Relaxed structures: YNiBi

In YNiBi, a fraction x of the Y atoms was replaced by Sc. Every composition used one cell of 12 atoms with 4 of these sites, and the atoms and the lattice relaxed.

YScNi2Bi2 (P-4m2), relaxed in PBEsol (VASP):
{"group": "P-4m2", "cell": {"a": 4.443, "c": 6.286}, "sites": [["Bi", "1a", 0, 0, 0], ["Bi", "1c", 0.5, 0.5, 0.5], ["Ni", "2g", 0, 0.5, 0.2599], ["Sc", "1d", 0, 0, 0.5], ["Y", "1b", 0.5, 0.5, 0]]}

YScNi2Bi2 (P-4m2), relaxed in LDA (ABINIT):
{"group": "P-4m2", "cell": {"a": 4.399, "c": 6.223}, "sites": [["Bi", "1a", 0, 0, 0], ["Bi", "1c", 0.5, 0.5, 0.5], ["Ni", "2g", 0, 0.5, 0.2603], ["Sc", "1d", 0, 0, 0.5], ["Y", "1b", 0.5, 0.5, 0]]}
